Relaxed structures: Cs2CuBiF6

In Cs2CuBiF6, every Cu atom was replaced by Na, Ag or In. Each began in the structure of Cs2CuBiF6, and the atoms and the lattice relaxed within its symmetry.

Cs2CuBiF6 (Fm-3m), unstable to distortion according to a learned potential, relaxed in PBEsol (GPAW):
{"group": "Fm-3m", "cell": {"a": 8.984}, "sites": [["Bi", "4a", 0, 0, 0], ["Cs", "8c", 0.25, 0.25, 0.25], ["Cu", "4b", 0, 0, 0.5], ["F", "24e", 0, 0, 0.2542]]}

Cs2CuBiF6 (Fm-3m), unstable to distortion according to a learned potential, relaxed in LDA (VASP):
{"group": "Fm-3m", "cell": {"a": 8.796}, "sites": [["Bi", "4a", 0, 0, 0], ["Cs", "8c", 0.25, 0.25, 0.25], ["Cu", "4b", 0, 0, 0.5], ["F", "24e", 0, 0, 0.2583]]}

Cs2CuBiF6 (Fm-3m), unstable to distortion according to a learned potential, relaxed in PBEsol+D3(BJ) (SIESTA):
{"group": "Fm-3m", "cell": {"a": 8.895}, "sites": [["Bi", "4a", 0, 0, 0], ["Cs", "8c", 0.25, 0.25, 0.25], ["Cu", "4b", 0, 0, 0.5], ["F", "24e", 0, 0, 0.2581]]}

Cs2NaBiF6 (Fm-3m), relaxed in PBEsol (GPAW):
{"group": "Fm-3m", "cell": {"a": 9.145}, "sites": [["Bi", "4a", 0, 0, 0], ["Cs", "8c", 0.25, 0.25, 0.25], ["F", "24e", 0, 0, 0.2471], ["Na", "4b", 0, 0, 0.5]]}

Cs2NaBiF6 (Fm-3m), relaxed in PBEsol+D3(BJ) (SIESTA):
{"group": "Fm-3m", "cell": {"a": 9.029}, "sites": [["Bi", "4a", 0, 0, 0], ["Cs", "8c", 0.25, 0.25, 0.25], ["F", "24e", 0, 0, 0.251], ["Na", "4b", 0, 0, 0.5]]}

Cs2AgBiF6 (Fm-3m), relaxed in PBEsol (GPAW):
{"group": "Fm-3m", "cell": {"a": 9.314}, "sites": [["Ag", "4b", 0, 0, 0.5], ["Bi", "4a", 0, 0, 0], ["Cs", "8c", 0.25, 0.25, 0.25], ["F", "24e", 0, 0, 0.2419]]}

Cs2AgBiF6 (Fm-3m), relaxed in PBEsol+D3(BJ) (SIESTA):
{"group": "Fm-3m", "cell": {"a": 9.227}, "sites": [["Ag", "4b", 0, 0, 0.5], ["Bi", "4a", 0, 0, 0], ["Cs", "8c", 0.25, 0.25, 0.25], ["F", "24e", 0, 0, 0.245]]}

Cs2InBiF6 (Fm-3m), unstable to distortion according to a learned potential, relaxed in PBEsol (GPAW):
{"group": "Fm-3m", "cell": {"a": 9.639}, "sites": [["Bi", "4a", 0, 0, 0], ["Cs", "8c", 0.25, 0.25, 0.25], ["F", "24e", 0, 0, 0.2344], ["In", "4b", 0, 0, 0.5]]}

Cs2InBiF6 (Fm-3m), unstable to distortion according to a learned potential, relaxed in PBEsol+D3(BJ) (SIESTA):
{"group": "Fm-3m", "cell": {"a": 9.547}, "sites": [["Bi", "4a", 0, 0, 0], ["Cs", "8c", 0.25, 0.25, 0.25], ["F", "24e", 0, 0, 0.2378], ["In", "4b", 0, 0, 0.5]]}

Cs2NaBiF6 (Fm-3m), held on the lattice of Cs2CuBiF6, relaxed in PBEsol (GPAW):
{"group": "Fm-3m", "cell": {"a": 8.984}, "sites": [["Bi", "4a", 0, 0, 0], ["Cs", "8c", 0.25, 0.25, 0.25], ["F", "24e", 0, 0, 0.2499], ["Na", "4b", 0, 0, 0.5]]}

Cs2NaBiF6 (Fm-3m), held on the lattice of Cs2CuBiF6, relaxed in PBEsol+D3(BJ) (SIESTA):
{"group": "Fm-3m", "cell": {"a": 8.894}, "sites": [["Bi", "4a", 0, 0, 0], ["Cs", "8c", 0.25, 0.25, 0.25], ["F", "24e", 0, 0, 0.2532], ["Na", "4b", 0, 0, 0.5]]}
